Relaxed structures: TaWMo2C4

In TaWMo2C4, every Mo atom was replaced by Ti, V or Nb. Each began in the structure of TaWMo2C4, and the atoms and the lattice relaxed within its symmetry.

TaWMo2C4 (P3m1), relaxed in SOGGA (VASP):
{"group": "P3m1", "cell": {"a": 2.916, "c": 11.305}, "sites": [["C", "1b", "1/3", "2/3", 0.1224], ["C", "1b", "1/3", "2/3", 0.3686], ["C", "1b", "1/3", "2/3", 0.6325], ["C", "1b", "1/3", "2/3", 0.8766], ["Mo", "1a", 0, 0, 0.7522], ["Mo", "1a", 0, 0, 0.9994], ["Ta", "1a", 0, 0, 0.5006], ["W", "1a", 0, 0, 0.2478]]}

TaWMo2C4 (P3m1), relaxed in r2SCAN+SOC (our DFT code):
{"group": "P3m1", "cell": {"a": 2.94, "c": 11.349}, "sites": [["C", "1b", "1/3", "2/3", 0.1229], ["C", "1b", "1/3", "2/3", 0.3685], ["C", "1b", "1/3", "2/3", 0.632], ["C", "1b", "1/3", "2/3", 0.8767], ["Mo", "1a", 0, 0, 0.7519], ["Mo", "1a", 0, 0, 0.9996], ["Ta", "1a", 0, 0, 0.5004], ["W", "1a", 0, 0, 0.2481]]}

TaWTi2C4 (P3m1), relaxed in PBEsol (our DFT code):
{"group": "P3m1", "cell": {"a": 2.976, "c": 11.1}, "sites": [["C", "1b", "1/3", "2/3", 0.1268], ["C", "1b", "1/3", "2/3", 0.3691], ["C", "1b", "1/3", "2/3", 0.6283], ["C", "1b", "1/3", "2/3", 0.8767], ["Ta", "1a", 0, 0, 0.5035], ["Ti", "1a", 0, 0, 0.7542], ["Ti", "1a", 0, 0, 0.9957], ["W", "1a", 0, 0, 0.2456]]}

TaWTi2C4 (P3m1), relaxed in SOGGA (VASP):
{"group": "P3m1", "cell": {"a": 2.969, "c": 11.097}, "sites": [["C", "1b", "1/3", "2/3", 0.1266], ["C", "1b", "1/3", "2/3", 0.3691], ["C", "1b", "1/3", "2/3", 0.6286], ["C", "1b", "1/3", "2/3", 0.8767], ["Ta", "1a", 0, 0, 0.5035], ["Ti", "1a", 0, 0, 0.7542], ["Ti", "1a", 0, 0, 0.9957], ["W", "1a", 0, 0, 0.2456]]}

TaWTi2C4 (P3m1), relaxed in r2SCAN+SOC (our DFT code):
{"group": "P3m1", "cell": {"a": 2.998, "c": 11.123}, "sites": [["C", "1b", "1/3", "2/3", 0.1272], ["C", "1b", "1/3", "2/3", 0.3691], ["C", "1b", "1/3", "2/3", 0.6282], ["C", "1b", "1/3", "2/3", 0.8771], ["Ta", "1a", 0, 0, 0.5033], ["Ti", "1a", 0, 0, 0.7535], ["Ti", "1a", 0, 0, 0.9958], ["W", "1a", 0, 0, 0.2458]]}

TaWV2C4 (P3m1), relaxed in PBEsol (our DFT code):
{"group": "P3m1", "cell": {"a": 2.896, "c": 10.961}, "sites": [["C", "1b", "1/3", "2/3", 0.1161], ["C", "1b", "1/3", "2/3", 0.3687], ["C", "1b", "1/3", "2/3", 0.6394], ["C", "1b", "1/3", "2/3", 0.8766], ["Ta", "1a", 0, 0, 0.5056], ["V", "1a", 0, 0, 0.7568], ["V", "1a", 0, 0, 0.9937], ["W", "1a", 0, 0, 0.2431]]}

TaWV2C4 (P3m1), relaxed in SOGGA (VASP):
{"group": "P3m1", "cell": {"a": 2.891, "c": 10.959}, "sites": [["C", "1b", "1/3", "2/3", 0.1159], ["C", "1b", "1/3", "2/3", 0.3688], ["C", "1b", "1/3", "2/3", 0.6396], ["C", "1b", "1/3", "2/3", 0.8766], ["Ta", "1a", 0, 0, 0.5056], ["V", "1a", 0, 0, 0.7568], ["V", "1a", 0, 0, 0.9938], ["W", "1a", 0, 0, 0.243]]}

TaWV2C4 (P3m1), relaxed in r2SCAN+SOC (our DFT code):
{"group": "P3m1", "cell": {"a": 2.918, "c": 10.97}, "sites": [["C", "1b", "1/3", "2/3", 0.1162], ["C", "1b", "1/3", "2/3", 0.3687], ["C", "1b", "1/3", "2/3", 0.6396], ["C", "1b", "1/3", "2/3", 0.8769], ["Ta", "1a", 0, 0, 0.5054], ["V", "1a", 0, 0, 0.7566], ["V", "1a", 0, 0, 0.9935], ["W", "1a", 0, 0, 0.2432]]}

TaWNb2C4 (P3m1), relaxed in PBEsol (our DFT code):
{"group": "P3m1", "cell": {"a": 2.989, "c": 11.42}, "sites": [["C", "1b", "1/3", "2/3", 0.1318], ["C", "1b", "1/3", "2/3", 0.3689], ["C", "1b", "1/3", "2/3", 0.6229], ["C", "1b", "1/3", "2/3", 0.8765], ["Nb", "1a", 0, 0, 0.0006], ["Nb", "1a", 0, 0, 0.7501], ["Ta", "1a", 0, 0, 0.4994], ["W", "1a", 0, 0, 0.2499]]}

TaWNb2C4 (P3m1), relaxed in SOGGA (VASP):
{"group": "P3m1", "cell": {"a": 2.981, "c": 11.409}, "sites": [["C", "1b", "1/3", "2/3", 0.1313], ["C", "1b", "1/3", "2/3", 0.3689], ["C", "1b", "1/3", "2/3", 0.6234], ["C", "1b", "1/3", "2/3", 0.8765], ["Nb", "1a", 0, 0, 0.0005], ["Nb", "1a", 0, 0, 0.7502], ["Ta", "1a", 0, 0, 0.4995], ["W", "1a", 0, 0, 0.2498]]}

TaWNb2C4 (P3m1), relaxed in r2SCAN+SOC (our DFT code):
{"group": "P3m1", "cell": {"a": 3.011, "c": 11.443}, "sites": [["C", "1b", "1/3", "2/3", 0.1324], ["C", "1b", "1/3", "2/3", 0.3689], ["C", "1b", "1/3", "2/3", 0.6222], ["C", "1b", "1/3", "2/3", 0.8766], ["Nb", "1a", 0, 0, 0.0005], ["Nb", "1a", 0, 0, 0.7499], ["Ta", "1a", 0, 0, 0.4995], ["W", "1a", 0, 0, 0.25]]}

TaWTi2C4 (P3m1), held on the lattice of TaWMo2C4, relaxed in r2SCAN (our DFT code):
{"group": "P3m1", "cell": {"a": 2.941, "c": 11.353}, "sites": [["C", "1b", "1/3", "2/3", 0.1264], ["C", "1b", "1/3", "2/3", 0.3692], ["C", "1b", "1/3", "2/3", 0.6291], ["C", "1b", "1/3", "2/3", 0.8772], ["Ta", "1a", 0, 0, 0.503], ["Ti", "1a", 0, 0, 0.7531], ["Ti", "1a", 0, 0, 0.9961], ["W", "1a", 0, 0, 0.2459]]}

TaWTi2C4 (P3m1), held on the lattice of TaWMo2C4, relaxed in PBEsol (our DFT code):
{"group": "P3m1", "cell": {"a": 2.922, "c": 11.312}, "sites": [["C", "1b", "1/3", "2/3", 0.1264], ["C", "1b", "1/3", "2/3", 0.3693], ["C", "1b", "1/3", "2/3", 0.6287], ["C", "1b", "1/3", "2/3", 0.8767], ["Ta", "1a", 0, 0, 0.5032], ["Ti", "1a", 0, 0, 0.7538], ["Ti", "1a", 0, 0, 0.996], ["W", "1a", 0, 0, 0.2459]]}

TaWTi2C4 (P3m1), held on the lattice of TaWMo2C4, relaxed in SOGGA (VASP):
{"group": "P3m1", "cell": {"a": 2.916, "c": 11.305}, "sites": [["C", "1b", "1/3", "2/3", 0.1261], ["C", "1b", "1/3", "2/3", 0.3693], ["C", "1b", "1/3", "2/3", 0.629], ["C", "1b", "1/3", "2/3", 0.8767], ["Ta", "1a", 0, 0, 0.5032], ["Ti", "1a", 0, 0, 0.7539], ["Ti", "1a", 0, 0, 0.996], ["W", "1a", 0, 0, 0.2459]]}

TaWTi2C4 (P3m1), held on the lattice of TaWMo2C4, relaxed in r2SCAN+SOC (our DFT code):
{"group": "P3m1", "cell": {"a": 2.94, "c": 11.349}, "sites": [["C", "1b", "1/3", "2/3", 0.1266], ["C", "1b", "1/3", "2/3", 0.3692], ["C", "1b", "1/3", "2/3", 0.629], ["C", "1b", "1/3", "2/3", 0.8772], ["Ta", "1a", 0, 0, 0.503], ["Ti", "1a", 0, 0, 0.753], ["Ti", "1a", 0, 0, 0.996], ["W", "1a", 0, 0, 0.246]]}
